Relaxed structures: CdZn3O4

In CdZn3O4, every Zn atom was replaced by Mg or Co. Each began in the structure of CdZn3O4, and the atoms and the lattice relaxed within its symmetry.

CdZn3O4 (P-4m2), relaxed in rev-vdW-DF2 (VASP):
{"group": "P-4m2", "cell": {"a": 3.317, "c": 9.548}, "sites": [["Cd", "1d", 0, 0, 0.5], ["O", "2g", 0, 0.5, 0.1162], ["O", "2g", 0, 0.5, 0.6518], ["Zn", "1a", 0, 0, 0], ["Zn", "2f", 0.5, 0.5, 0.2325]]}

CdZn3O4 (P-4m2), relaxed in MS1 (VASP):
{"group": "P-4m2", "cell": {"a": 3.32, "c": 9.519}, "sites": [["Cd", "1d", 0, 0, 0.5], ["O", "2g", 0, 0.5, 0.1156], ["O", "2g", 0, 0.5, 0.6523], ["Zn", "1a", 0, 0, 0], ["Zn", "2f", 0.5, 0.5, 0.2314]]}

CdZn3O4 (P-4m2), relaxed in SCAN0 (VASP):
{"group": "P-4m2", "cell": {"a": 3.276, "c": 9.447}, "sites": [["Cd", "1d", 0, 0, 0.5], ["O", "2g", 0, 0.5, 0.116], ["O", "2g", 0, 0.5, 0.6513], ["Zn", "1a", 0, 0, 0], ["Zn", "2f", 0.5, 0.5, 0.232]]}

CdMg3O4 (P-4m2), relaxed in SCAN0 (VASP):
{"group": "P-4m2", "cell": {"a": 3.281, "c": 9.363}, "sites": [["Cd", "1d", 0, 0, 0.5], ["Mg", "1a", 0, 0, 0], ["Mg", "2f", 0.5, 0.5, 0.2327], ["O", "2g", 0, 0.5, 0.1162], ["O", "2g", 0, 0.5, 0.6526]]}

CdCo3O4 (P-4m2), spin-polarized, not the ground state, relaxed in r2SCAN (our DFT code) (doubtful: two programs disagree under PBEsol):
{"group": "P-4m2", "cell": {"a": 3.339, "c": 9.131}, "sites": [["Cd", "1d", 0, 0, 0.5], ["Co", "1a", 0, 0, 0], ["Co", "2f", 0.5, 0.5, 0.2301], ["O", "2g", 0, 0.5, 0.1148], ["O", "2g", 0, 0.5, 0.6551]]}

CdCo3O4 (P-4m2), spin-polarized, not the ground state, relaxed in PBEsol (our DFT code) (doubtful: two programs disagree under PBEsol):
{"group": "P-4m2", "cell": {"a": 3.244, "c": 9.08}, "sites": [["Cd", "1d", 0, 0, 0.5], ["Co", "1a", 0, 0, 0], ["Co", "2f", 0.5, 0.5, 0.2216], ["O", "2g", 0, 0.5, 0.1104], ["O", "2g", 0, 0.5, 0.6644]]}

CdCo3O4 (P-4m2), spin-polarized, not the ground state, relaxed in rev-vdW-DF2 (VASP):
{"group": "P-4m2", "cell": {"a": 3.276, "c": 9.172}, "sites": [["Cd", "1d", 0, 0, 0.5], ["Co", "1a", 0, 0, 0], ["Co", "2f", 0.5, 0.5, 0.2215], ["O", "2g", 0, 0.5, 0.11], ["O", "2g", 0, 0.5, 0.6647]]}

CdCo3O4 (P-4m2), spin-polarized, not the ground state, relaxed in MS1 (VASP):
{"group": "P-4m2", "cell": {"a": 3.335, "c": 9.424}, "sites": [["Cd", "1d", 0, 0, 0.5], ["Co", "1a", 0, 0, 0], ["Co", "2f", 0.5, 0.5, 0.2318], ["O", "2g", 0, 0.5, 0.1156], ["O", "2g", 0, 0.5, 0.6532]]}

CdCo3O4 (P-4m2), spin-polarized, not the ground state, relaxed in HSE06 (our DFT code):
{"group": "P-4m2", "cell": {"a": 3.335, "c": 9.346}, "sites": [["Cd", "1d", 0, 0, 0.5], ["Co", "1a", 0, 0, 0], ["Co", "2f", 0.5, 0.5, 0.2332], ["O", "2g", 0, 0.5, 0.1165], ["O", "2g", 0, 0.5, 0.6502]]}
